Orthorhombic CrIr2 from first principles

The starting structure is a calculated one from the Alexandria database (agm003201503).

Method
Our DFT code relaxed the cell in r2SCAN, with our DFT code's soft PAW datasets, plane waves to 500 eV, Gaussian smearing of 0.1 eV. That geometry also served for the hybrid HSE06 (our DFT code). A copy was also relaxed with PBEsol (our DFT code) and the machine-learned potential SevenNet-0.

Computing times, on virtual CPUs of a shared Intel Xeon server
Method | k-points | One run
r2SCAN (our DFT code) | 15×10×15 | 2.6 min on 2 CPUs
r2SCAN (VASP) | 15×10×15 | not given
PBEsol (our DFT code) | 15×10×15 | 3.6 min on 1 CPU
MS1 (VASP) | 15×10×15 | not given
r2SCAN (our DFT code, second run) | 15×10×15 | 2.3 min on 1 CPU
HSE06 (our DFT code) | 12×8×12 | 69 s on 12 CPUs
HISS (our DFT code) | 12×8×12 | 93 s on 12 CPUs
SevenNet-0 | n/a | under 1 s on 1 CPU
PBEsol+DMFT (w2dynamics) | 14×8×14 | not given
One run is the wall time to compute the 6-atom cell from scratch, at fixed geometry with those k-points, plus any analysis of its bands, orbitals and charges, which differs between methods. DMFT's k-points and times are for primitive cells, which can have fewer atoms, and one run covers its bands and all the iterations of its loop.

The properties listed below are for a state with no moment on Cr. HSE06 tends to make a metal's bands too wide and its moments too large, so a GGA is often nearer to measurement. The density of states is a broadened average over interpolated bands, and can be 20% or more from the value at the Fermi level itself.

Structure
The crystal is orthorhombic (Cmcm). Its primitive cell in POSCAR format:
CrIr2
1.0
2.6934 0 0
0 0 4.2509
1.3467 -6.9563 0
Cr Ir
2 4
Direct
0.1113 0.75 0.7775
0.8887 0.25 0.2225
0.4444 0.75 0.1113
0.5556 0.25 0.8887
0.7764 0.75 0.4472
0.2236 0.25 0.5528

Stability
At 0 K, SevenNet-0 finds no imaginary vibration in a supercell of 48 atoms.

Properties
Property | r2SCAN | HSE06 | PBEsol | SevenNet-0
Formation energy (eV/atom) | −0.122 | n/a | −0.221 | −0.195
Volume per atom (Å³) | 13.27 | n/a | 13.13 | 13.69
Bulk modulus (GPa) | n/a | n/a | n/a | 296
Density of states at E_F (states/eV per atom) | 0.68 | 0.55 | 0.70 | n/a

It has no band gap in r2SCAN, and the states at the Fermi level are mainly Ir d and Cr d. It has none in HSE06 or HISS either. Dynamical mean-field theory (PBEsol+DMFT in w2dynamics; U = 4.5 eV and J = 0.7 eV on Cr d) describes the paramagnet at 600 K. Such results depend on U and J. The paramagnet is a Fermi liquid. It has a mass enhancement of 1.2 and no large unscreened d moment.